Relaxed structures: CdNiCl4

A uniaxial stress strained CdNiCl4 along [010]. Positive strain is tensile. Indices refer to the conventional cell of the ordered crystal (C2/m). On the hexagonal axes of the simpler crystal in which Ni and Cd aren't told apart, [010] is of the type <11-20>. The atoms and the rest of the lattice relaxed, so that the only stress is the imposed one.

CdNiCl4 (C2/m), -2.4% uniaxial strain along [010], spin-polarized, relaxed in rVV10:
{"group": "C2/m", "cell": {"a": 11.637, "b": 3.582, "c": 6.535, "beta": 100.92}, "sites": [["Cd", "2a", 0, 0, 0], ["Cl", "4i", 0.1181, 0, 0.3927], ["Cl", "4i", 0.1267, 0.5, 0.8453], ["Ni", "2d", 0, 0.5, 0.5]]}

CdNiCl4 (C2/m), -1.2% uniaxial strain along [010], spin-polarized, relaxed in rVV10:
{"group": "C2/m", "cell": {"a": 11.606, "b": 3.626, "c": 6.513, "beta": 101.11}, "sites": [["Cd", "2a", 0, 0, 0], ["Cl", "4i", 0.1182, 0, 0.3942], ["Cl", "4i", 0.1263, 0.5, 0.8467], ["Ni", "2d", 0, 0.5, 0.5]]}

CdNiCl4 (C2/m), +1.2% uniaxial strain along [010], spin-polarized, relaxed in rVV10:
{"group": "C2/m", "cell": {"a": 11.547, "b": 3.714, "c": 6.466, "beta": 101.59}, "sites": [["Cd", "2a", 0, 0, 0], ["Cl", "4i", 0.1183, 0, 0.3973], ["Cl", "4i", 0.1254, 0.5, 0.8497], ["Ni", "2d", 0, 0.5, 0.5]]}

CdNiCl4 (C2/m), +2.4% uniaxial strain along [010], spin-polarized, relaxed in rVV10:
{"group": "C2/m", "cell": {"a": 11.52, "b": 3.758, "c": 6.443, "beta": 101.86}, "sites": [["Cd", "2a", 0, 0, 0], ["Cl", "4i", 0.1185, 0, 0.3988], ["Cl", "4i", 0.1249, 0.5, 0.8511], ["Ni", "2d", 0, 0.5, 0.5]]}

CdNiCl4 (C2/m), +2.4% uniaxial strain along [010], other dimensions held, spin-polarized, relaxed in rVV10:
{"group": "C2/m", "cell": {"a": 11.576, "b": 3.758, "c": 6.489, "beta": 101.33}, "sites": [["Cd", "2a", 0, 0, 0], ["Cl", "4i", 0.1174, 0, 0.3963], ["Cl", "4i", 0.1238, 0.5, 0.8484], ["Ni", "2d", 0, 0.5, 0.5]]}
